Relaxed structures: In3GaAl3N7

In In3GaAl3N7, a fraction x of the In atoms was replaced by Y. Every composition used one cell of 14 atoms with 3 of these sites, and the atoms and the lattice relaxed.

In3GaAl3N7 (Cm), relaxed in PBEsol (VASP):
{"group": "Cm", "cell": {"a": 14.369, "b": 3.279, "c": 8.031, "beta": 111.6}, "sites": [["Al", "2a", 0.0803, 0.5, 0.71], ["Al", "2a", 0.2114, 0.5, 0.1369], ["Al", "2a", 0.2766, 0, 0.8636], ["Ga", "2a", 0.1449, 0, 0.4275], ["In", "2a", 0.0019, 0, 0.9891], ["In", "2a", 0.3541, 0.5, 0.5808], ["In", "2a", 0.4256, 0, 0.2859], ["N", "2a", 0.0104, 0, 0.257], ["N", "2a", 0.0854, 0.5, 0.948], ["N", "2a", 0.1454, 0, 0.676], ["N", "2a", 0.2073, 0.5, 0.3736], ["N", "2a", 0.2722, 0, 0.1003], ["N", "2a", 0.3408, 0.5, 0.8397], ["N", "2a", 0.4436, 0, 0.5617]]}

YIn2GaAl3N7 (Cm), relaxed in PBEsol (VASP):
{"group": "Cm", "cell": {"a": 14.581, "b": 3.301, "c": 8.004, "beta": 111.35}, "sites": [["Al", "2a", 0.0819, 0.5, 0.7091], ["Al", "2a", 0.2152, 0.5, 0.1375], ["Al", "2a", 0.2723, 0, 0.8609], ["Ga", "2a", 0.1447, 0, 0.4266], ["In", "2a", 0.3504, 0.5, 0.5783], ["In", "2a", 0.4278, 0, 0.2912], ["N", "2a", 0.0113, 0, 0.2587], ["N", "2a", 0.092, 0.5, 0.95], ["N", "2a", 0.1429, 0, 0.6723], ["N", "2a", 0.2067, 0.5, 0.3723], ["N", "2a", 0.2762, 0, 0.1062], ["N", "2a", 0.3339, 0.5, 0.8357], ["N", "2a", 0.4435, 0, 0.5705], ["Y", "2a", 0.0012, 0, 0.9807]]}

YIn2GaAl3N7 (Cm), relaxed in r2SCAN (VASP):
{"group": "Cm", "cell": {"a": 14.633, "b": 3.301, "c": 8.014, "beta": 111.44}, "sites": [["Al", "2a", 0.0822, 0.5, 0.7097], ["Al", "2a", 0.2152, 0.5, 0.1367], ["Al", "2a", 0.2722, 0, 0.8609], ["Ga", "2a", 0.1443, 0, 0.4262], ["In", "2a", 0.3502, 0.5, 0.5782], ["In", "2a", 0.4276, 0, 0.292], ["N", "2a", 0.0109, 0, 0.2591], ["N", "2a", 0.0929, 0.5, 0.9499], ["N", "2a", 0.143, 0, 0.6729], ["N", "2a", 0.2067, 0.5, 0.371], ["N", "2a", 0.276, 0, 0.1056], ["N", "2a", 0.3332, 0.5, 0.8353], ["N", "2a", 0.4442, 0, 0.5723], ["Y", "2a", 0.0014, 0, 0.9803]]}

Y2InGaAl3N7 (Cm), relaxed in PBEsol (VASP):
{"group": "Cm", "cell": {"a": 14.492, "b": 3.333, "c": 8.097, "beta": 110.42}, "sites": [["Al", "2a", 0.0847, 0.5, 0.7074], ["Al", "2a", 0.2124, 0.5, 0.1333], ["Al", "2a", 0.2756, 0, 0.8678], ["Ga", "2a", 0.1415, 0, 0.4211], ["In", "2a", 0.4253, 0, 0.2921], ["N", "2a", 0.0079, 0, 0.2617], ["N", "2a", 0.0913, 0.5, 0.944], ["N", "2a", 0.1488, 0, 0.6725], ["N", "2a", 0.2002, 0.5, 0.3605], ["N", "2a", 0.2741, 0, 0.1065], ["N", "2a", 0.3385, 0.5, 0.8443], ["N", "2a", 0.4469, 0, 0.5731], ["Y", "2a", 0.0043, 0, 0.9892], ["Y", "2a", 0.3486, 0.5, 0.5765]]}

Y3GaAl3N7 (Cm), relaxed in PBEsol (VASP):
{"group": "Cm", "cell": {"a": 14.552, "b": 3.351, "c": 8.184, "beta": 110.14}, "sites": [["Al", "2a", 0.0836, 0.5, 0.7066], ["Al", "2a", 0.211, 0.5, 0.13], ["Al", "2a", 0.2725, 0, 0.8703], ["Ga", "2a", 0.1445, 0, 0.4176], ["N", "2a", 0.0121, 0, 0.256], ["N", "2a", 0.0911, 0.5, 0.9414], ["N", "2a", 0.148, 0, 0.6682], ["N", "2a", 0.2054, 0.5, 0.3623], ["N", "2a", 0.2706, 0, 0.103], ["N", "2a", 0.3373, 0.5, 0.852], ["N", "2a", 0.4448, 0, 0.578], ["Y", "2a", 0.0052, 0, 0.9834], ["Y", "2a", 0.3474, 0.5, 0.5881], ["Y", "2a", 0.4268, 0, 0.2929]]}

Y3GaAl3N7 (Cm), relaxed in r2SCAN (VASP):
{"group": "Cm", "cell": {"a": 14.659, "b": 3.355, "c": 8.194, "beta": 110.32}, "sites": [["Al", "2a", 0.0839, 0.5, 0.7075], ["Al", "2a", 0.2109, 0.5, 0.1295], ["Al", "2a", 0.2722, 0, 0.8706], ["Ga", "2a", 0.1441, 0, 0.4174], ["N", "2a", 0.0123, 0, 0.2559], ["N", "2a", 0.092, 0.5, 0.9417], ["N", "2a", 0.1478, 0, 0.6693], ["N", "2a", 0.205, 0.5, 0.3611], ["N", "2a", 0.27, 0, 0.1023], ["N", "2a", 0.3365, 0.5, 0.8521], ["N", "2a", 0.4458, 0, 0.5798], ["Y", "2a", 0.0055, 0, 0.9823], ["Y", "2a", 0.3472, 0.5, 0.5879], ["Y", "2a", 0.427, 0, 0.2926]]}
